Crystal record: BaSiN2 (P3m1)

BaSiN2 was built from PbSiN2 (P3m1; itself made from GaN by substitution) by replacing Pb by Ba.

We optimised the atoms and lattice with plane-wave PBE+D3(BJ) in Quantum ESPRESSO, keeping the symmetry. We then ran r2SCAN+D3(BJ) (GPAW) on the result. For comparison we relaxed it with the machine-learned potential MACE-MPA-0+D3(BJ).

Computing times, on virtual CPUs of a shared Intel Xeon (Granite Rapids) server
Method | k-points | One run
PBE+D3(BJ) (Quantum ESPRESSO) | 11×11×4 | 3.5 min on 1 CPU
r2SCAN+D3(BJ) (GPAW) | 11×11×4 | not given
MACE-MPA-0+D3(BJ) | n/a | under 1 s on 1 CPU
One run is the wall time to compute the 4-atom cell from scratch, at fixed geometry with those k-points, plus any analysis of its bands, orbitals and charges, which differs between methods.

A machine-learned potential finds that this structure, once disturbed, distorts and gains at least 365 meV per atom.

The crystal is trigonal (P3m1). Its primitive cell in extended XYZ format, in Å:
4
Lattice="3.3022 0 0 -1.6511 2.8598 0 0 0 6.6393" pbc="T T T"
N 0 0 6.249
N 1.651 0.953 1.856
Si 1.651 0.953 0.202
Ba 0 0 3.313

Ba has 3 N at 2.40 Å; Si has 4 N at 1.65 to 2.00 Å.

Method | Band gap (eV) | Formation energy (eV/atom) | Volume per atom (Å³)
PBE+D3(BJ) | 0.00 | −0.334 | 15.67
MACE-MPA-0+D3(BJ) | n/a | −0.349 | 16.54
r2SCAN+D3(BJ) | 0.15 | n/a | n/a

It has no band gap in PBE+D3(BJ).

A sample of this composition has been made, with a cell that fits Cmce (Gál et al., 2004).

At 0 K, MACE-MPA-0+D3(BJ) finds it unstable against strain.